Relaxed structures: ZrTi3O8

Films of ZrTi3O8 were cut with (010) or (100) faces. Each has the bulk's composition, and bare surfaces. Indices refer to the conventional cell of the ordered crystal (Cmmm). On the tetragonal axes of the simpler crystal in which Ti and Zr aren't told apart, (010) is of the type {110} and (100) is of the type {110}. The in-plane lattice was held at the bulk's, and all atoms relaxed.

ZrTi3O8 (Cmmm), relaxed in PBE:
{"group": "Cmmm", "cell": {"a": 6.625, "b": 6.684, "c": 6.094}, "sites": [["O", "4i", 0, 0.1935, 0], ["O", "4j", 0, 0.1857, 0.5], ["O", "8o", 0.1996, 0.5, 0.2348], ["Ti", "2b", 0, 0.5, 0], ["Ti", "4k", 0, 0, 0.2441], ["Zr", "2c", 0, 0.5, 0.5]]}

The (010) surface of ZrTi3O8 (Cmmm), 10.0 Å film, relaxed in PBE:
36
Lattice="6.0944 0 0 0 6.6247 0 0 0 22.2709" pbc="T T F"
O 0 3.312 6.594
O 3.047 3.312 6.592
O 1.426 1.256 7.622
O 4.668 1.256 7.622
Ti 1.509 3.312 7.649
Ti 4.585 3.312 7.649
O 1.426 5.369 7.622
O 4.668 5.369 7.622
Zr 3.047 0 7.881
Ti 0 0 7.984
O 3.047 3.312 9.067
O 0 3.312 9.173
O 0 0 9.835
O 3.047 0 9.872
Ti 1.511 0 11.135
Ti 4.583 0 11.135
O 1.451 1.926 11.135
O 4.644 1.926 11.135
Ti 0 3.312 11.135
Zr 3.047 3.312 11.135
O 1.451 4.699 11.135
O 4.644 4.699 11.135
O 0 0 12.435
O 3.047 0 12.399
O 0 3.312 13.098
O 3.047 3.312 13.204
Ti 0 0 14.287
Zr 3.047 0 14.39
O 1.426 1.256 14.649
O 4.668 1.256 14.649
Ti 1.509 3.312 14.622
Ti 4.585 3.312 14.622
O 1.426 5.369 14.649
O 4.668 5.369 14.649
O 0 3.312 15.677
O 3.047 3.312 15.679

The (100) surface of ZrTi3O8 (Cmmm), 9.9 Å film, relaxed in PBE:
36
Lattice="6.684 0 0 0 6.0944 0 0 0 22.2689" pbc="T T F"
O 0 1.423 6.554
O 0 4.671 6.554
Ti 0 0 7.644
O 2.126 0 7.655
O 4.558 0 7.655
Zr 0 3.047 7.733
O 2.149 3.047 7.669
O 4.535 3.047 7.669
Ti 3.342 1.493 7.945
Ti 3.342 4.602 7.945
O 0 1.465 9.203
O 0 4.63 9.203
O 3.342 1.448 9.788
O 3.342 4.646 9.788
O 1.391 0 11.134
Ti 3.342 0 11.134
O 5.293 0 11.134
Ti 0 1.51 11.134
O 1.287 3.047 11.134
Zr 3.342 3.047 11.134
O 5.397 3.047 11.134
Ti 0 4.584 11.134
O 3.342 1.448 12.481
O 3.342 4.646 12.481
O 0 1.465 13.066
O 0 4.63 13.066
Ti 3.342 1.493 14.324
Ti 3.342 4.602 14.324
Zr 0 3.047 14.535
Ti 0 0 14.625
O 2.126 0 14.614
O 4.558 0 14.614
O 2.149 3.047 14.6
O 4.535 3.047 14.6
O 0 1.423 15.715
O 0 4.671 15.715
